Relaxed structures: CdIn2O4

In CdIn2O4, one Cd atom in 4 was replaced by Cu or Ag. All runs used one cell of 28 atoms, in which the atoms and the lattice relaxed.

CdIn2O4 (I41/amd), relaxed in r2SCAN+D3(BJ):
{"group": "I4_1/amd", "origin": 2, "cell": {"a": 6.488, "c": 9.174}, "sites": [["Cd", "4b", 0, 0.25, 0.375], ["In", "8c", 0, 0, 0], ["O", "16h", 0, 0.026, 0.763]]}

Cu substituting for Cd in CdIn2O4 (I41/amd), 1 in 4, spin-polarized, relaxed in r2SCAN:
{"group": "P-4m2", "cell": {"a": 6.504, "c": 8.998}, "sites": [["Cd", "1d", 0, 0, 0.5], ["Cd", "2g", 0, 0.5, 0.7515], ["Cu", "1b", 0.5, 0.5, 0], ["In", "4j", 0, 0.2531, 0.1204], ["In", "4k", 0.2532, 0.5, 0.37], ["O", "4j", 0, 0.2193, 0.8829], ["O", "4j", 0, 0.2805, 0.3604], ["O", "4k", 0.2339, 0.5, 0.1219], ["O", "4k", 0.2769, 0.5, 0.6128]]}

Cu substituting for Cd in CdIn2O4 (I41/amd), 1 in 4, spin-polarized, relaxed in PBEsol:
{"group": "P-4m2", "cell": {"a": 6.453, "c": 9.127}, "sites": [["Cd", "1d", 0, 0, 0.5], ["Cd", "2g", 0, 0.5, 0.7511], ["Cu", "1b", 0.5, 0.5, 0], ["In", "4j", 0, 0.2531, 0.1213], ["In", "4k", 0.2527, 0.5, 0.3711], ["O", "4j", 0, 0.2228, 0.8859], ["O", "4j", 0, 0.2766, 0.3588], ["O", "4k", 0.2392, 0.5, 0.1271], ["O", "4k", 0.2736, 0.5, 0.6108]]}

Cu substituting for Cd in CdIn2O4 (I41/amd), 1 in 4, spin-polarized, relaxed in r2SCAN+D3(BJ):
{"group": "P-4m2", "cell": {"a": 6.489, "c": 8.962}, "sites": [["Cd", "1d", 0, 0, 0.5], ["Cd", "2g", 0, 0.5, 0.7514], ["Cu", "1b", 0.5, 0.5, 0], ["In", "4j", 0, 0.2532, 0.1204], ["In", "4k", 0.2532, 0.5, 0.3699], ["O", "4j", 0, 0.2192, 0.8825], ["O", "4j", 0, 0.2805, 0.3607], ["O", "4k", 0.2341, 0.5, 0.1213], ["O", "4k", 0.2769, 0.5, 0.613]]}

Ag substituting for Cd in CdIn2O4 (I41/amd), 1 in 4, spin-polarized, relaxed in r2SCAN:
{"group": "P-4m2", "cell": {"a": 6.513, "c": 9.199}, "sites": [["Ag", "1b", 0.5, 0.5, 0], ["Cd", "1d", 0, 0, 0.5], ["Cd", "2g", 0, 0.5, 0.7512], ["In", "4j", 0, 0.2488, 0.1251], ["In", "4k", 0.2499, 0.5, 0.3755], ["O", "4j", 0, 0.223, 0.8879], ["O", "4j", 0, 0.2763, 0.3624], ["O", "4k", 0.2202, 0.5, 0.1384], ["O", "4k", 0.2765, 0.5, 0.6122]]}

Ag substituting for Cd in CdIn2O4 (I41/amd), 1 in 4, spin-polarized, relaxed in PBEsol:
{"group": "P-4m2", "cell": {"a": 6.503, "c": 9.188}, "sites": [["Ag", "1b", 0.5, 0.5, 0], ["Cd", "1d", 0, 0, 0.5], ["Cd", "2g", 0, 0.5, 0.751], ["In", "4j", 0, 0.2491, 0.125], ["In", "4k", 0.25, 0.5, 0.3753], ["O", "4j", 0, 0.2238, 0.8875], ["O", "4j", 0, 0.2755, 0.3626], ["O", "4k", 0.222, 0.5, 0.1376], ["O", "4k", 0.2756, 0.5, 0.6124]]}

Ag substituting for Cd in CdIn2O4 (I41/amd), 1 in 4, spin-polarized, relaxed in r2SCAN+D3(BJ):
{"group": "P-4m2", "cell": {"a": 6.494, "c": 9.173}, "sites": [["Ag", "1b", 0.5, 0.5, 0], ["Cd", "1d", 0, 0, 0.5], ["Cd", "2g", 0, 0.5, 0.7511], ["In", "4j", 0, 0.2489, 0.1251], ["In", "4k", 0.2499, 0.5, 0.3754], ["O", "4j", 0, 0.2233, 0.8878], ["O", "4j", 0, 0.276, 0.3625], ["O", "4k", 0.2207, 0.5, 0.1382], ["O", "4k", 0.2762, 0.5, 0.6123]]}
